Relaxed structures: Sc2Cu2In

Films of Sc2Cu2In with (100) faces were cut to different thicknesses. Each has the bulk's composition, and bare surfaces. The in-plane lattice was held at the bulk's, and all atoms relaxed.

Sc2Cu2In (P4/mbm), relaxed in r2SCAN+D3(BJ)+SOC:
{"group": "P4/mbm", "cell": {"a": 7.145, "c": 3.432}, "sites": [["Cu", "4h", 0.1237, 0.3763, 0.5], ["In", "2b", 0, 0, 0.5], ["Sc", "4g", 0.1677, 0.6677, 0]]}

The (100) surface of Sc2Cu2In (P4/mbm), 3.6 Å film, relaxed in r2SCAN:
5
Lattice="7.181 0 0 0 3.4741 0 0 0 15.3955" pbc="T T F"
Sc 5.954 0 6.712
Cu 0.964 1.737 6.765
In 3.59 1.737 7.698
Cu 6.217 1.737 8.631
Sc 1.227 0 8.683

The (100) surface of Sc2Cu2In (P4/mbm), 3.6 Å film, relaxed in PBEsol:
5
Lattice="7.1473 0 0 0 3.4152 0 0 0 15.3955" pbc="T T F"
Sc 5.936 0 6.699
Cu 0.968 1.708 6.777
In 3.574 1.708 7.698
Cu 6.179 1.708 8.618
Sc 1.211 0 8.697

The (100) surface of Sc2Cu2In (P4/mbm), 3.6 Å film, relaxed in r2SCAN+D3(BJ)+SOC:
5
Lattice="7.1444 0 0 0 3.4322 0 0 0 15.3955" pbc="T T F"
Sc 5.923 0 6.706
Cu 0.969 1.716 6.748
In 3.572 1.716 7.698
Cu 6.176 1.716 8.648
Sc 1.222 0 8.69

The (100) surface of Sc2Cu2In (P4/mbm), 7.1 Å film, relaxed in r2SCAN:
10
Lattice="7.181 0 0 0 3.4741 0 0 0 18.9692" pbc="T T F"
Sc 5.881 0 6.646
Cu 0.928 1.737 6.825
In 3.551 1.737 7.613
Cu 6.33 1.737 8.572
Sc 1.262 0 8.903
Sc 4.852 0 10.066
Cu 2.74 1.737 10.397
In 7.141 1.737 11.357
Cu 4.519 1.737 12.144
Sc 2.291 0 12.323

The (100) surface of Sc2Cu2In (P4/mbm), 7.1 Å film, relaxed in PBEsol:
10
Lattice="7.1473 0 0 0 3.4152 0 0 0 18.9692" pbc="T T F"
Sc 5.863 0 6.655
Cu 0.928 1.708 6.836
In 3.536 1.708 7.633
Cu 6.293 1.708 8.58
Sc 1.249 0 8.904
Sc 4.823 0 10.066
Cu 2.719 1.708 10.389
In 7.11 1.708 11.336
Cu 4.502 1.708 12.134
Sc 2.289 0 12.314

The (100) surface of Sc2Cu2In (P4/mbm), 7.1 Å film, relaxed in r2SCAN+D3(BJ)+SOC:
10
Lattice="7.1444 0 0 0 3.4322 0 0 0 18.9692" pbc="T T F"
Sc 5.848 0 6.626
Cu 0.93 1.716 6.813
In 3.533 1.716 7.616
Cu 6.295 1.716 8.566
Sc 1.255 0 8.904
Sc 4.827 0 10.066
Cu 2.723 1.716 10.403
In 7.105 1.716 11.354
Cu 4.502 1.716 12.156
Sc 2.276 0 12.344

The (100) surface of Sc2Cu2In (P4/mbm), 10.7 Å film, relaxed in r2SCAN:
15
Lattice="7.181 0 0 0 3.4741 0 0 0 22.5429" pbc="T T F"
Sc 5.799 0 6.641
Cu 0.86 1.737 6.819
In 3.46 1.737 7.629
Cu 6.254 1.737 8.535
Sc 1.165 0 8.911
Sc 4.804 0 10.073
Cu 2.695 1.737 10.38
In 0 1.737 11.271
Cu 4.486 1.737 12.163
Sc 2.377 0 12.469
Sc 6.016 0 13.632
Cu 0.927 1.737 14.008
In 3.721 1.737 14.914
Cu 6.321 1.737 15.724
Sc 1.382 0 15.902

The (100) surface of Sc2Cu2In (P4/mbm), 10.7 Å film, relaxed in PBEsol:
15
Lattice="7.1473 0 0 0 3.4152 0 0 0 22.5429" pbc="T T F"
Sc 5.794 0 6.65
Cu 0.869 1.708 6.84
In 3.454 1.708 7.653
Cu 6.227 1.708 8.551
Sc 1.161 0 8.92
Sc 4.784 0 10.079
Cu 2.681 1.708 10.384
In 0 1.708 11.271
Cu 4.467 1.708 12.159
Sc 2.363 0 12.464
Sc 5.987 0 13.622
Cu 0.92 1.708 13.992
In 3.693 1.708 14.89
Cu 6.279 1.708 15.703
Sc 1.353 0 15.893

The (100) surface of Sc2Cu2In (P4/mbm), 10.7 Å film, relaxed in r2SCAN+D3(BJ)+SOC:
15
Lattice="7.1444 0 0 0 3.4322 0 0 0 22.5429" pbc="T T F"
Sc 5.768 0 6.617
Cu 0.858 1.716 6.811
In 3.441 1.716 7.634
Cu 6.218 1.716 8.534
Sc 1.154 0 8.917
Sc 4.783 0 10.077
Cu 2.68 1.716 10.381
In 0 1.716 11.271
Cu 4.464 1.716 12.162
Sc 2.361 0 12.466
Sc 5.991 0 13.626
Cu 0.926 1.716 14.009
In 3.703 1.716 14.909
Cu 6.286 1.716 15.732
Sc 1.376 0 15.926

The (100) surface of Sc2Cu2In (P4/mbm), 14.3 Å film, relaxed in r2SCAN+D3(BJ)+SOC:
20
Lattice="7.1444 0 0 0 3.4322 0 0 0 26.1166" pbc="T T F"
Sc 5.813 0 6.634
Cu 0.9 1.716 6.804
In 3.481 1.716 7.638
Cu 6.266 1.716 8.538
Sc 1.199 0 8.912
Sc 4.824 0 10.072
Cu 2.718 1.716 10.367
In 0.048 1.716 11.293
Cu 4.493 1.716 12.136
Sc 2.41 0 12.472
Sc 5.982 0 13.645
Cu 0.92 1.716 13.981
In 3.62 1.716 14.824
Cu 6.29 1.716 15.75
Sc 1.252 0 16.044
Sc 4.771 0 17.204
Cu 2.694 1.716 17.578
In 7.053 1.716 18.479
Cu 4.472 1.716 19.313
Sc 2.241 0 19.483
